Tetragonal Y2Pd2Au from first principles

The starting structure is a calculated one from the Alexandria database (agm003027382).

How was it computed?
r2SCAN: meta-GGA DFT (VASP), gave the structure
HSE06: hybrid DFT (VASP), at the r2SCAN geometry
PBEsol: plane-wave DFT (Quantum ESPRESSO), relaxed for itself
PET-OMAD-S: machine-learned potential, relaxed for itself

Computing times, on virtual CPUs of a shared Intel Xeon server
Method | k-points | One run
r2SCAN (VASP) | 4×4×8 | not given
r2SCAN (GPAW) | 4×4×8 | 5 min on 8 CPUs
PBEsol (Quantum ESPRESSO) | 4×4×8 | not given
rMS-RPBEl (VASP) | 4×4×8 | not given
HSE06 (VASP) | 4×4×8 | not given
N12-SX (VASP) | 4×4×8 | not given
PET-OMAD-S | n/a | under 1 s on 1 CPU
One run is the wall time to compute the 10-atom cell from scratch, at fixed geometry with those k-points, plus any analysis of its bands, orbitals and charges, which differs between methods. HSE06 (VASP) takes its exact exchange from every second k-point along each axis. N12-SX (VASP) takes its exact exchange from every second k-point along each axis.

HSE06 tends to make a metal's bands too wide and its moments too large, so a GGA is often nearer to measurement. The density of states is a broadened average over interpolated bands, and can be 20% or more from the value at the Fermi level itself.

What does the calculation predict?
Property | r2SCAN | HSE06 | PBEsol | PET-OMAD-S
Formation energy (eV/atom) | −0.936 | n/a | −0.875 | −0.880
Volume per atom (Å³) | 21.10 | n/a | 20.41 | 20.34
Bulk modulus (GPa) | n/a | n/a | n/a | 99
Density of states at E_F (states/eV per atom) | 0.52 | 0.37 | 0.53 | n/a

It has no band gap in r2SCAN. It has none in HSE06 or N12-SX either. With 5×5×11 k-points in place of 4×4×8, r2SCAN gives a density of states at E_F of 0.62 states/eV per atom.

What is known of its stability?
At 0 K, PET-OMAD-S finds no imaginary vibration in a supercell of 20 atoms.

Where are the atoms?
data_Y2Pd2Au
_symmetry_space_group_name_H-M 'P4/mbm'
_symmetry_Int_Tables_number 127
_cell_length_a 7.515
_cell_length_b 7.515
_cell_length_c 3.736
_cell_angle_alpha 90
_cell_angle_beta 90
_cell_angle_gamma 90
loop_
_atom_site_label
_atom_site_fract_x
_atom_site_fract_y
_atom_site_fract_z
Y1 0.3248 0.1752 0
Pd1 0.1289 0.3711 0.5
Au1 0 0 0.5